Relaxed structures: TaSi4C5

One point defect at a time was put into TaSi4C5: C vacancy (site 2 of 5); Si-on-C antisite (site 5 of 5). The perfect cell has 40 atoms. Its lattice was held, and the atoms relaxed.

A neutral C vacancy (site 2 of 5) in TaSi4C5 (R3m), 40-atom cell, relaxed in PBEsol:
{"group": "R3m", "cell": {"a": 6.252, "c": 39.23}, "sites": [["C", "3a", 0, 0, 0.098], ["C", "3a", 0, 0, 0.3028], ["C", "3a", 0, 0, 0.495], ["C", "3a", 0, 0, 0.7001], ["C", "9b", 0.0003, 0.5001, 0.7003], ["C", "9b", 0.0005, 0.5003, 0.3023], ["C", "9b", 0.0123, 0.5061, 0.905], ["C", "9b", 0.1669, 0.3337, 0.4313], ["C", "9b", 0.1676, 0.3353, 0.8286], ["Si", "3a", 0, 0, 0.1467], ["Si", "3a", 0, 0, 0.3513], ["Si", "3a", 0, 0, 0.7487], ["Si", "3a", 0, 0, 0.9521], ["Si", "9b", 0, 0.5, 0.7489], ["Si", "9b", 0.0018, 0.5009, 0.9533], ["Si", "9b", 0.1669, 0.3338, 0.6843], ["Si", "9b", 0.1669, 0.3338, 0.4801], ["Ta", "3a", 0, 0, 0.5495], ["Ta", "9b", 0.0344, 0.5172, 0.5492]]}

A neutral Si-on-C antisite (site 5 of 5) in TaSi4C5 (R3m), 40-atom cell, relaxed in PBEsol:
{"group": "R3m", "cell": {"a": 6.252, "c": 39.23}, "sites": [["C", "3a", 0, 0, 0.1995], ["C", "3a", 0, 0, 0.4077], ["C", "3a", 0, 0, 0.8019], ["C", "3a", 0, 0, 0.9928], ["C", "9b", 0.001, 0.5005, 0.8028], ["C", "9b", 0.0176, 0.5088, 0.9944], ["C", "9b", 0.1674, 0.3348, 0.5321], ["C", "9b", 0.1675, 0.335, 0.9294], ["C", "9b", 0.1681, 0.3361, 0.7392], ["Si", "3a", 0, 0, 0.2474], ["Si", "3a", 0, 0, 0.4547], ["Si", "3a", 0, 0, 0.6056], ["Si", "3a", 0, 0, 0.6637], ["Si", "3a", 0, 0, 0.8496], ["Si", "9b", 0.0014, 0.5007, 0.8508], ["Si", "9b", 0.0025, 0.5012, 0.6445], ["Si", "9b", 0.167, 0.334, 0.787], ["Si", "9b", 0.1797, 0.3593, 0.58], ["Ta", "3a", 0, 0, 0.0476], ["Ta", "9b", 0.0028, 0.5014, 0.0496]]}
